Relaxed structures: MgCd2Zn5O8

One point defect at a time was put into MgCd2Zn5O8: Zn vacancy (site 2 of 5); Cd-on-Zn antisite (site 5 of 5); Cd vacancy (site 1 of 2). The perfect cell has 32 atoms. Its lattice was held, and the atoms relaxed.

MgCd2Zn5O8 (Pm), relaxed in r2SCAN:
{"group": "Pm", "cell": {"a": 5.717, "b": 3.307, "c": 10.85, "beta": 90.01}, "sites": [["Cd", "1a", 0.0004, 0, 0.7547], ["Cd", "1b", 0.4999, 0.5, 0.757], ["Mg", "1b", 0.5019, 0.5, 0.2491], ["O", "1a", 0.0003, 0, 0.9585], ["O", "1a", 0.6653, 0, 0.6667], ["O", "1a", 0.6655, 0, 0.1957], ["O", "1a", 0.9998, 0, 0.4318], ["O", "1b", 0.1675, 0.5, 0.6658], ["O", "1b", 0.1675, 0.5, 0.1959], ["O", "1b", 0.4999, 0.5, 0.9608], ["O", "1b", 0.5006, 0.5, 0.4301], ["Zn", "1a", 0.665, 0, 0.4874], ["Zn", "1a", 0.6683, 0, 0.0148], ["Zn", "1a", 0.9984, 0, 0.2504], ["Zn", "1b", 0.1646, 0.5, 0.0149], ["Zn", "1b", 0.1681, 0.5, 0.4864]]}

MgCd2Zn5O8 (Pm), relaxed in PBEsol:
{"group": "Pm", "cell": {"a": 5.706, "b": 3.303, "c": 10.839, "beta": 90.01}, "sites": [["Cd", "1a", 0.0005, 0, 0.7551], ["Cd", "1b", 0.4999, 0.5, 0.7574], ["Mg", "1b", 0.5022, 0.5, 0.249], ["O", "1a", 0.0005, 0, 0.9579], ["O", "1a", 0.6652, 0, 0.6671], ["O", "1a", 0.6664, 0, 0.1951], ["O", "1a", 0.9999, 0, 0.4319], ["O", "1b", 0.1666, 0.5, 0.1955], ["O", "1b", 0.1674, 0.5, 0.6661], ["O", "1b", 0.4998, 0.5, 0.9605], ["O", "1b", 0.5007, 0.5, 0.4307], ["Zn", "1a", 0.665, 0, 0.4879], ["Zn", "1a", 0.6685, 0, 0.0142], ["Zn", "1a", 0.9984, 0, 0.2503], ["Zn", "1b", 0.1643, 0.5, 0.0144], ["Zn", "1b", 0.1681, 0.5, 0.4868]]}

A neutral Zn vacancy (site 2 of 5) in MgCd2Zn5O8 (Pm), 32-atom cell, spin-polarized, relaxed in r2SCAN:
31
Lattice="-5.7171 -3.3074 -0.0003 5.7171 -3.3074 0.0003 0.0005 3.3074 10.8496" pbc="T T T"
Zn -0.923 -4.962 0.164
Zn 1.898 -3.307 0.161
Zn -0.923 -1.653 0.164
O -0.959 -4.958 2.13
O 1.897 -3.307 2.126
O -0.959 -1.657 2.13
O -3.833 -3.307 2.364
Zn 0.002 -3.307 2.71
Mg 2.843 -1.658 2.672
Mg -2.874 -1.65 2.672
Zn 0.008 0 2.693
O -0.004 -3.307 4.695
O 2.861 -1.67 4.666
O -2.856 -1.637 4.665
O -0.023 0 4.692
Zn 1.919 0 5.24
Zn 1.913 -3.307 5.273
Zn -0.968 -1.656 5.284
Zn 4.749 -1.652 5.284
O -0.962 -1.658 7.227
O 4.755 -1.65 7.227
O -3.798 0 7.223
O 1.925 0 7.202
Cd 0.017 -3.307 8.209
Cd 2.847 -1.659 8.24
Cd -2.87 -1.649 8.239
Cd 0.012 0 8.182
O -0.171 -3.307 10.34
O -2.756 -1.811 10.376
O 2.962 -1.496 10.376
O 0.008 0 10.397

A neutral Zn vacancy (site 2 of 5) in MgCd2Zn5O8 (Pm), 32-atom cell, spin-polarized, relaxed in PBEsol:
31
Lattice="-5.7057 -3.303 -0.0004 5.7057 -3.303 0.0004 0.0008 3.303 10.8393" pbc="T T T"
Zn -0.928 -4.962 0.148
Zn 1.903 -3.303 0.145
Zn -0.928 -1.644 0.148
O -0.954 -4.951 2.119
O 1.886 -3.303 2.112
O -0.954 -1.655 2.119
O -3.829 -3.303 2.398
Zn 0.001 -3.303 2.694
Mg -2.874 -1.65 2.665
Mg 2.832 -1.653 2.665
Zn 0.009 0 2.682
O -0.004 -3.303 4.688
O 2.859 -1.674 4.676
O -2.847 -1.629 4.675
O -0.032 0 4.697
Zn 1.912 0 5.216
Zn 1.908 -3.303 5.278
Zn -0.964 -1.654 5.286
Zn 4.741 -1.649 5.286
O -0.954 -1.661 7.227
O 4.751 -1.642 7.227
O -3.789 0 7.225
O 1.923 0 7.184
Cd 0.022 -3.303 8.227
Cd -2.864 -1.652 8.239
Cd 2.842 -1.651 8.24
Cd 0.017 0 8.177
O -0.153 -3.303 10.335
O -2.757 -1.798 10.356
O 2.948 -1.505 10.357
O 0.006 0 10.378

A neutral Cd-on-Zn antisite (site 5 of 5) in MgCd2Zn5O8 (Pm), 32-atom cell, relaxed in r2SCAN:
32
Lattice="-5.7171 -3.3074 -0.0003 5.7171 -3.3074 0.0003 0.0005 3.3074 10.8496" pbc="T T T"
Zn -0.949 -4.961 0.13
Zn -3.811 -3.302 0.157
Zn 1.906 -3.312 0.157
Zn -0.953 -1.654 0.186
O -0.97 -4.961 2.087
O -3.796 -3.311 2.103
O 1.921 -3.304 2.103
O -0.965 -1.654 2.142
Zn 0.014 -3.325 2.666
Mg -2.886 -1.654 2.681
Mg 2.849 -1.654 2.684
Zn 0.014 0.017 2.666
O 0.063 -3.412 4.613
O -2.971 -1.654 4.616
O 0.063 0.105 4.613
O 2.856 -1.654 4.652
Zn 1.915 -3.306 5.262
Zn 4.757 -1.654 5.251
Zn 1.915 -0.001 5.262
Cd -0.945 -1.654 5.373
O 1.907 -3.3 7.207
O 4.756 -1.654 7.196
O 1.907 -0.008 7.207
O -0.95 -1.654 7.52
Cd 0.033 -3.378 8.249
Cd -2.937 -1.654 8.245
Cd 2.859 -1.654 8.189
Cd 0.033 0.071 8.249
O 0.001 -3.319 10.438
O -2.868 -1.654 10.436
O 2.864 -1.654 10.401
O 0.001 0.012 10.438

A neutral Cd-on-Zn antisite (site 5 of 5) in MgCd2Zn5O8 (Pm), 32-atom cell, relaxed in PBEsol:
32
Lattice="-5.7057 -3.303 -0.0004 5.7057 -3.303 0.0004 0.0008 3.303 10.8393" pbc="T T T"
Zn -0.945 -4.955 0.125
Zn -3.805 -3.299 0.151
Zn 1.9 -3.307 0.151
Zn -0.949 -1.652 0.179
O -0.963 -4.955 2.082
O -3.793 -3.307 2.096
O 1.912 -3.299 2.096
O -0.957 -1.652 2.135
Zn 0.014 -3.319 2.664
Mg -2.881 -1.652 2.676
Mg 2.842 -1.652 2.68
Zn 0.014 0.016 2.664
O 0.062 -3.406 4.611
O -2.965 -1.652 4.62
O 0.062 0.103 4.611
O 2.85 -1.652 4.654
Zn 1.913 -3.301 5.264
Zn 4.746 -1.652 5.251
Zn 1.913 -0.002 5.264
Cd -0.943 -1.652 5.37
O 1.906 -3.293 7.205
O 4.745 -1.652 7.192
O 1.906 -0.01 7.205
O -0.949 -1.652 7.509
Cd 0.033 -3.374 8.24
Cd -2.932 -1.652 8.24
Cd 2.854 -1.652 8.192
Cd 0.033 0.071 8.24
O 0.001 -3.314 10.421
O -2.861 -1.652 10.423
O 2.858 -1.652 10.391
O 0.001 0.011 10.421

A neutral Cd vacancy (site 1 of 2) in MgCd2Zn5O8 (Pm), 32-atom cell, spin-polarized, relaxed in r2SCAN:
31
Lattice="-5.7171 -3.3074 -0.0003 5.7171 -3.3074 0.0003 0.0005 3.3074 10.8496" pbc="T T T"
Zn -0.928 -4.929 0.135
Zn 1.859 -3.307 0.138
Zn -0.928 -1.686 0.135
Zn -3.823 -3.307 0.16
O -0.96 -4.97 2.133
O -3.805 -3.307 2.129
O 1.922 -3.307 2.131
O -0.96 -1.645 2.133
Zn 0.012 -3.307 2.677
Mg -2.868 -1.65 2.692
Mg 2.849 -1.657 2.692
Zn 0.004 0 2.681
O 0 -3.307 4.67
O -2.86 -1.657 4.667
O 2.857 -1.651 4.668
O 0.004 0 4.673
Zn 1.913 -3.307 5.282
Zn 4.765 -1.661 5.277
Zn -0.952 -1.647 5.276
Zn 1.904 0 5.293
O -0.978 -1.694 7.203
O 4.739 -1.613 7.203
O -3.806 0 7.232
O 1.965 0 7.218
Cd 0.012 -3.307 8.219
Cd 2.856 -1.669 8.239
Cd -2.861 -1.639 8.239
O -0.007 -3.307 10.408
O -2.859 -1.655 10.43
O 2.858 -1.653 10.43
O -0.006 0 10.522

A neutral Cd vacancy (site 1 of 2) in MgCd2Zn5O8 (Pm), 32-atom cell, spin-polarized, relaxed in PBEsol (doubtful):
31
Lattice="-5.7057 -3.303 -0.0004 5.7057 -3.303 0.0004 0.0008 3.303 10.8393" pbc="T T T"
Zn -0.927 -4.929 0.121
Zn -3.814 -3.303 0.133
Zn 1.864 -3.303 0.128
Zn -0.927 -1.677 0.121
O -0.954 -4.965 2.123
O -3.801 -3.303 2.106
O 1.916 -3.303 2.127
O -0.954 -1.641 2.123
Zn 0.01 -3.303 2.67
Mg -2.864 -1.652 2.693
Mg 2.842 -1.651 2.694
Zn 0.007 0 2.679
O -0.004 -3.303 4.671
O -2.856 -1.657 4.682
O 2.85 -1.646 4.682
O 0.001 0 4.664
Zn 1.907 -3.303 5.282
Zn 4.758 -1.664 5.314
Zn -0.948 -1.639 5.314
Zn 1.889 0 5.337
O -0.947 -1.649 7.221
O -3.796 0 7.231
O 1.904 0 7.243
O -0.947 1.649 7.221
Cd -0.013 -3.303 8.172
Cd -2.839 -1.662 8.191
Cd 2.866 -1.641 8.191
O -0.008 -3.303 10.373
O -2.852 -1.655 10.396
O 2.854 -1.648 10.396
O -0.005 0 10.541
